Relaxed structures: Pd7Cd

Biaxial strain was applied to Pd7Cd in the (110) plane. Positive strain is tensile. The atoms and the rest of the lattice relaxed, so that the only stress is the imposed one.

Pd7Cd (Fm-3m), relaxed in vdW-DF3-opt1 (Quantum ESPRESSO):
{"group": "Fm-3m", "cell": {"a": 7.867}, "sites": [["Cd", "4b", 0, 0, 0.5], ["Pd", "4a", 0, 0, 0], ["Pd", "24d", 0, 0.25, 0.25]]}

Pd7Cd (Fm-3m), relaxed in HISS (our DFT code):
{"group": "Fm-3m", "cell": {"a": 7.894}, "sites": [["Cd", "4b", 0, 0, 0.5], ["Pd", "4a", 0, 0, 0], ["Pd", "24d", 0, 0.25, 0.25]]}

Pd7Cd (Fm-3m), -2.4% biaxial strain in the (110) plane, relaxed in r2SCAN (our DFT code):
{"group": "Immm", "cell": {"a": 5.446, "b": 5.753, "c": 7.701}, "sites": [["Cd", "2c", 0, 0, 0.5], ["Pd", "2a", 0, 0, 0], ["Pd", "2b", 0, 0.5, 0.5], ["Pd", "2d", 0, 0.5, 0], ["Pd", "8k", 0.25, 0.25, 0.25]]}

Pd7Cd (Fm-3m), -2.4% biaxial strain in the (110) plane, relaxed in PBEsol (our DFT code):
{"group": "Immm", "cell": {"a": 5.4, "b": 5.701, "c": 7.636}, "sites": [["Cd", "2c", 0, 0, 0.5], ["Pd", "2a", 0, 0, 0], ["Pd", "2b", 0, 0.5, 0.5], ["Pd", "2d", 0, 0.5, 0], ["Pd", "8k", 0.25, 0.25, 0.25]]}

Pd7Cd (Fm-3m), -2.4% biaxial strain in the (110) plane, relaxed in HISS (our DFT code):
{"group": "Immm", "cell": {"a": 5.448, "b": 5.746, "c": 7.704}, "sites": [["Cd", "2c", 0, 0, 0.5], ["Pd", "2a", 0, 0, 0], ["Pd", "2b", 0, 0.5, 0.5], ["Pd", "2d", 0, 0.5, 0], ["Pd", "8k", 0.25, 0.25, 0.25]]}

Pd7Cd (Fm-3m), -2.4% biaxial strain in the (110) plane, relaxed in HSE06 (our DFT code):
{"group": "Immm", "cell": {"a": 5.451, "b": 5.751, "c": 7.708}, "sites": [["Cd", "2c", 0, 0, 0.5], ["Pd", "2a", 0, 0, 0], ["Pd", "2b", 0, 0.5, 0.5], ["Pd", "2d", 0, 0.5, 0], ["Pd", "8k", 0.25, 0.25, 0.25]]}

Pd7Cd (Fm-3m), -1.2% biaxial strain in the (110) plane, relaxed in r2SCAN (our DFT code):
{"group": "Immm", "cell": {"a": 5.513, "b": 5.659, "c": 7.796}, "sites": [["Cd", "2c", 0, 0, 0.5], ["Pd", "2a", 0, 0, 0], ["Pd", "2b", 0, 0.5, 0.5], ["Pd", "2d", 0, 0.5, 0], ["Pd", "8k", 0.25, 0.25, 0.25]]}

Pd7Cd (Fm-3m), -1.2% biaxial strain in the (110) plane, relaxed in PBEsol (our DFT code):
{"group": "Immm", "cell": {"a": 5.466, "b": 5.611, "c": 7.73}, "sites": [["Cd", "2c", 0, 0, 0.5], ["Pd", "2a", 0, 0, 0], ["Pd", "2b", 0, 0.5, 0.5], ["Pd", "2d", 0, 0.5, 0], ["Pd", "8k", 0.25, 0.25, 0.25]]}

Pd7Cd (Fm-3m), -1.2% biaxial strain in the (110) plane, relaxed in HISS (our DFT code):
{"group": "Immm", "cell": {"a": 5.515, "b": 5.662, "c": 7.799}, "sites": [["Cd", "2c", 0, 0, 0.5], ["Pd", "2a", 0, 0, 0], ["Pd", "2b", 0, 0.5, 0.5], ["Pd", "2d", 0, 0.5, 0], ["Pd", "8k", 0.25, 0.25, 0.25]]}

Pd7Cd (Fm-3m), -1.2% biaxial strain in the (110) plane, relaxed in HSE06 (our DFT code):
{"group": "Immm", "cell": {"a": 5.518, "b": 5.665, "c": 7.803}, "sites": [["Cd", "2c", 0, 0, 0.5], ["Pd", "2a", 0, 0, 0], ["Pd", "2b", 0, 0.5, 0.5], ["Pd", "2d", 0, 0.5, 0], ["Pd", "8k", 0.25, 0.25, 0.25]]}

Pd7Cd (Fm-3m), +1.2% biaxial strain in the (110) plane, relaxed in r2SCAN (our DFT code):
{"group": "Immm", "cell": {"a": 5.515, "b": 5.647, "c": 7.986}, "sites": [["Cd", "2c", 0, 0, 0.5], ["Pd", "2a", 0, 0, 0], ["Pd", "2b", 0, 0.5, 0.5], ["Pd", "2d", 0, 0.5, 0], ["Pd", "8k", 0.25, 0.25, 0.25]]}

Pd7Cd (Fm-3m), +1.2% biaxial strain in the (110) plane, relaxed in PBEsol (our DFT code):
{"group": "Immm", "cell": {"a": 5.47, "b": 5.599, "c": 7.918}, "sites": [["Cd", "2c", 0, 0, 0.5], ["Pd", "2a", 0, 0, 0], ["Pd", "2b", 0, 0.5, 0.5], ["Pd", "2d", 0, 0.5, 0], ["Pd", "8k", 0.25, 0.25, 0.25]]}

Pd7Cd (Fm-3m), +1.2% biaxial strain in the (110) plane, relaxed in HISS (our DFT code):
{"group": "Immm", "cell": {"a": 5.496, "b": 5.649, "c": 7.988}, "sites": [["Cd", "2c", 0, 0, 0.5], ["Pd", "2a", 0, 0, 0], ["Pd", "2b", 0, 0.5, 0.5], ["Pd", "2d", 0, 0.5, 0], ["Pd", "8k", 0.25, 0.25, 0.25]]}

Pd7Cd (Fm-3m), +1.2% biaxial strain in the (110) plane, relaxed in HSE06 (our DFT code):
{"group": "Immm", "cell": {"a": 5.511, "b": 5.652, "c": 7.993}, "sites": [["Cd", "2c", 0, 0, 0.5], ["Pd", "2a", 0, 0, 0], ["Pd", "2b", 0, 0.5, 0.5], ["Pd", "2d", 0, 0.5, 0], ["Pd", "8k", 0.25, 0.25, 0.25]]}

Pd7Cd (Fm-3m), +2.4% biaxial strain in the (110) plane, relaxed in r2SCAN (our DFT code):
{"group": "Immm", "cell": {"a": 5.462, "b": 5.714, "c": 8.08}, "sites": [["Cd", "2c", 0, 0, 0.5], ["Pd", "2a", 0, 0, 0], ["Pd", "2b", 0, 0.5, 0.5], ["Pd", "2d", 0, 0.5, 0], ["Pd", "8k", 0.25, 0.25, 0.25]]}

Pd7Cd (Fm-3m), +2.4% biaxial strain in the (110) plane, relaxed in PBEsol (our DFT code):
{"group": "Immm", "cell": {"a": 5.418, "b": 5.665, "c": 8.012}, "sites": [["Cd", "2c", 0, 0, 0.5], ["Pd", "2a", 0, 0, 0], ["Pd", "2b", 0, 0.5, 0.5], ["Pd", "2d", 0, 0.5, 0], ["Pd", "8k", 0.25, 0.25, 0.25]]}

Pd7Cd (Fm-3m), +2.4% biaxial strain in the (110) plane, relaxed in vdW-DF3-opt1 (Quantum ESPRESSO):
{"group": "Immm", "cell": {"a": 5.447, "b": 5.697, "c": 8.056}, "sites": [["Cd", "2c", 0, 0, 0.5], ["Pd", "2a", 0, 0, 0], ["Pd", "2b", 0, 0.5, 0.5], ["Pd", "2d", 0, 0.5, 0], ["Pd", "8k", 0.25, 0.25, 0.25]]}

Pd7Cd (Fm-3m), +2.4% biaxial strain in the (110) plane, relaxed in HISS (our DFT code):
{"group": "Immm", "cell": {"a": 5.423, "b": 5.716, "c": 8.083}, "sites": [["Cd", "2c", 0, 0, 0.5], ["Pd", "2a", 0, 0, 0], ["Pd", "2b", 0, 0.5, 0.5], ["Pd", "2d", 0, 0.5, 0], ["Pd", "8k", 0.25, 0.25, 0.25]]}

Pd7Cd (Fm-3m), +2.4% biaxial strain in the (110) plane, relaxed in HSE06 (our DFT code):
{"group": "Immm", "cell": {"a": 5.448, "b": 5.719, "c": 8.087}, "sites": [["Cd", "2c", 0, 0, 0.5], ["Pd", "2a", 0, 0, 0], ["Pd", "2b", 0, 0.5, 0.5], ["Pd", "2d", 0, 0.5, 0], ["Pd", "8k", 0.25, 0.25, 0.25]]}

Pd7Cd (Fm-3m), +2.4% biaxial strain in the (110) plane, other dimensions held, relaxed in r2SCAN (our DFT code):
{"group": "Immm", "cell": {"a": 5.58, "b": 5.714, "c": 8.08}, "sites": [["Cd", "2c", 0, 0, 0.5], ["Pd", "2a", 0, 0, 0], ["Pd", "2b", 0, 0.5, 0.5], ["Pd", "2d", 0, 0.5, 0], ["Pd", "8k", 0.25, 0.25, 0.25]]}

Pd7Cd (Fm-3m), +2.4% biaxial strain in the (110) plane, other dimensions held, relaxed in PBEsol (our DFT code):
{"group": "Immm", "cell": {"a": 5.533, "b": 5.665, "c": 8.012}, "sites": [["Cd", "2c", 0, 0, 0.5], ["Pd", "2a", 0, 0, 0], ["Pd", "2b", 0, 0.5, 0.5], ["Pd", "2d", 0, 0.5, 0], ["Pd", "8k", 0.25, 0.25, 0.25]]}

Pd7Cd (Fm-3m), +2.4% biaxial strain in the (110) plane, other dimensions held, relaxed in HISS (our DFT code):
{"group": "Immm", "cell": {"a": 5.582, "b": 5.716, "c": 8.083}, "sites": [["Cd", "2c", 0, 0, 0.5], ["Pd", "2a", 0, 0, 0], ["Pd", "2b", 0, 0.5, 0.5], ["Pd", "2d", 0, 0.5, 0], ["Pd", "8k", 0.25, 0.25, 0.25]]}

Pd7Cd (Fm-3m), +2.4% biaxial strain in the (110) plane, other dimensions held, relaxed in HSE06 (our DFT code):
{"group": "Immm", "cell": {"a": 5.585, "b": 5.719, "c": 8.087}, "sites": [["Cd", "2c", 0, 0, 0.5], ["Pd", "2a", 0, 0, 0], ["Pd", "2b", 0, 0.5, 0.5], ["Pd", "2d", 0, 0.5, 0], ["Pd", "8k", 0.25, 0.25, 0.25]]}
